Relaxed structures: HfPd8

In HfPd8, every Hf atom was replaced by Sc or Ta. Each began in the structure of HfPd8, and the atoms and the lattice relaxed within its symmetry.

HfPd8 (I4/mmm), relaxed in LDA (VASP):
{"group": "I4/mmm", "cell": {"a": 8.228, "c": 3.88}, "sites": [["Hf", "2a", 0, 0, 0], ["Pd", "8h", 0.1663, 0.1663, 0.5], ["Pd", "8i", 0, 0.3325, 0]]}

HfPd8 (I4/mmm), relaxed in mBEEF (VASP):
{"group": "I4/mmm", "cell": {"a": 8.327, "c": 3.913}, "sites": [["Hf", "2a", 0, 0, 0], ["Pd", "8h", 0.1653, 0.1653, 0.5], ["Pd", "8i", 0, 0.3313, 0]]}

ScPd8 (I4/mmm), relaxed in PBEsol (our DFT code):
{"group": "I4/mmm", "cell": {"a": 8.286, "c": 3.9}, "sites": [["Pd", "8h", 0.167, 0.167, 0.5], ["Pd", "8i", 0, 0.3328, 0], ["Sc", "2a", 0, 0, 0]]}

ScPd8 (I4/mmm), relaxed in mBEEF (VASP):
{"group": "I4/mmm", "cell": {"a": 8.334, "c": 3.919}, "sites": [["Pd", "8h", 0.167, 0.167, 0.5], ["Pd", "8i", 0, 0.3328, 0], ["Sc", "2a", 0, 0, 0]]}

ScPd8 (I4/mmm), relaxed in HSE06 (our DFT code):
{"group": "I4/mmm", "cell": {"a": 8.403, "c": 3.897}, "sites": [["Pd", "8h", 0.1664, 0.1664, 0.5], ["Pd", "8i", 0, 0.3324, 0], ["Sc", "2a", 0, 0, 0]]}

TaPd8 (I4/mmm), relaxed in LDA (VASP):
{"group": "I4/mmm", "cell": {"a": 8.178, "c": 3.871}, "sites": [["Pd", "8h", 0.164, 0.164, 0.5], ["Pd", "8i", 0, 0.3304, 0], ["Ta", "2a", 0, 0, 0]]}

TaPd8 (I4/mmm), relaxed in mBEEF (VASP):
{"group": "I4/mmm", "cell": {"a": 8.26, "c": 3.904}, "sites": [["Pd", "8h", 0.1627, 0.1627, 0.5], ["Pd", "8i", 0, 0.3287, 0], ["Ta", "2a", 0, 0, 0]]}
